Computed properties of Sr4MgTe5 (I4/mmm)

Sr4MgTe5 was modelled from Sr4CaTe5 (I4/mmm) by replacing Ca by Mg.

How was it computed?
We optimised the atoms and lattice with plane-wave r2SCAN in our DFT code, keeping the symmetry. We then ran the hybrid HSE06 (our DFT code) on the result. For comparison we relaxed it with PBEsol (our DFT code).

Computing times, on virtual CPUs of a shared AMD EPYC server
Method | k-points | One run
r2SCAN (our DFT code) | 5×5×5 | 78 s on 1 CPU
PBEsol (our DFT code) | 5×5×5 | 54 s on 1 CPU
r2SCAN+rVV10 (our DFT code) | 5×5×5 | 42 s on 1 CPU
mTASK (VASP) | 5×5×5 | not given
HSE06 (our DFT code) | 3×3×3 | 51 s on 2 CPUs
One run is the wall time to compute the 10-atom cell from scratch, at fixed geometry with those k-points, plus any analysis of its bands, orbitals and charges, which differs between methods.

A machine-learned potential finds that this structure, once disturbed, distorts and gains at least 13 meV per atom. Spin-orbit coupling is left out of the properties listed below, though the crystal holds Te.

What does the calculation predict?
Property | Method and value
Band gap (eV) | r2SCAN gives 1.97, HSE06 gives 2.27, PBEsol gives 1.41
Formation energy (eV/atom) | r2SCAN gives −1.779, PBEsol gives −1.511
Volume per atom (Å³) | r2SCAN gives 35.71, PBEsol gives 34.25
Bulk modulus (GPa) | PBEsol gives 37
Harmonic-mean electron mass (m_e) | r2SCAN gives 0.381, PBEsol gives 0.351

In r2SCAN the gap is nearly direct; the valence edge is mainly Te p; the conduction edge is mainly Sr d. mTASK in the program VASP disagrees on the band gap, giving 3.20 eV.

What is known of its stability?
At 0 K, PBEsol finds it unstable, with imaginary vibration at the zone centre (down to 91i cm⁻¹).

Where are the atoms?
The crystal is tetragonal (I4/mmm). Its primitive cell in POSCAR format:
Sr4MgTe5
1.0
0 -4.6781 0
-4.6781 0 0
2.339 -2.339 -16.3156
Mg Sr Te
1 4 5
Direct
0 0 0
0.1973 0.8027 0.6054
0.8027 0.1973 0.3946
0.4028 0.5972 0.1943
0.5972 0.4028 0.8057
0.5 0.5 0
0.0927 0.9073 0.8145
0.9073 0.0927 0.1855
0.3005 0.6995 0.3991
0.6995 0.3005 0.6009